Monoclinic CaFe2GeO6 from first principles

The starting structure is that of CaAl2SiO6 (C2), with Al replaced by Fe, and Si replaced by Ge.

VASP relaxed the atoms and the lattice in PBE+U, with PBE PAW potentials (O, Ca_pv, Fe_pv, Ge_d), a 520 eV cutoff, Gaussian smearing of 0.05 eV, U = 5.3 eV on Fe d and 4×4×4 k-points along the computed cell's own vectors. r2SCAN was run once at that geometry, with no U, from the same starting spins. The spins are collinear and spin–orbit coupling is left out, so no moment has an orbital part. An atom's moment is the part within a sphere round it, so the atoms' moments needn't add up to the cell's. In a test, such moments on V to Ni lay typically 0.2 to 0.4 μB from measured ordered moments. In a test, a search of spin orders like the one below ended with antiparallel spins for three in four known antiferromagnets, and with parallel ones for seven in eight ferromagnets.

Computing times, on virtual CPUs of a shared Intel Xeon server
Method | k-points | Work | Runs | Total CPU time
PBE+U (VASP) | 4×4×4 | 1 cell of 20 atoms, relaxed | 7 | 2.6 h
r2SCAN (VASP) | 4×4×4 | 1 cell of 20 atoms, fixed geometry | 1 | 52 min
A total includes any relaxation, mostly from another method's geometry, and further runs for band edges, spin states, other properties or references, whose cells and meshes can differ.

The PBE+U formation energy is against the pure elements, each relaxed by the same method but with no U on Fe. It includes the fitted corrections of Wang et al. (2021) that the Materials Project uses: −0.687 eV for each O and −2.256 eV for each Fe. In a test on known compounds, such values lay typically 0.05 eV per atom from measured enthalpies, and over 0.18 in one case of ten. It doesn't show whether the crystal is stable against other compounds.

Net spin moment of the 20-atom cell: PBE+U gives 0.00 μB, r2SCAN gives 0.00 μB
Formation energy: PBE+U gives −2.217 eV/atom
Volume: PBE+U gives 12.36 Å³ per atom

In PBE+U the state given has antiparallel spins that cancel, and a gap at the computed k-points. Its spins started with sizes of 5 μB on Fe. The crystal was first relaxed from a start with parallel spins, and two other patterns of signs were then tried at that geometry. The lower lay 120 meV per atom of Fe below the first state, so it was relaxed in its turn and is the one given. The first had parallel spins, with a net moment of 20.00 μB for this cell. An order that wasn't tried may lie lower. The relaxation kept the symmetry of the atoms and their starting spins. Any distortions of under 0.02 Å were then averaged out.

The crystal is monoclinic, C2 (No. 5), with a = 10.261 Å, b = 8.956 Å, c = 5.544 Å, β = 104.0°. These and the sites are of the conventional cell, and the computed one has 20 atoms.

Element | Site | Position | Spin moment in PBE+U (μB) | Spin moment in r2SCAN (μB)
O | 4c | 0.4045, 0.4094, 0.1389 | −0.02 | −0.02
O | 4c | 0.3777, 0.7293, 0.0969 | 0.05 | 0.06
O | 4c | 0.1381, 0.4677, 0.2917 | 0.10 | 0.13
O | 4c | 0.1108, 0.0903, 0.3825 | −0.10 | −0.13
O | 4c | 0.3653, 0.2674, 0.5940 | −0.08 | −0.10
O | 4c | 0.3593, 0.0423, 0.2191 | 0.10 | 0.13
Ca | 2a | 0, 0.6865, 0 | 0.00 | 0.00
Ca | 2b | 0, 0.3123, 1/2 | 0.01 | 0.00
Fe | 4c | 0.2163, 0.3972, 0.0333 | 4.18 | 3.94
Fe | 2a | 0, 0.0902, 0 | −4.25 | −4.03
Fe | 2b | 0, 0.9077, 1/2 | −4.31 | −4.12
Ge | 4c | 0.2901, 0.0981, 0.4689 | 0.00 | 0.00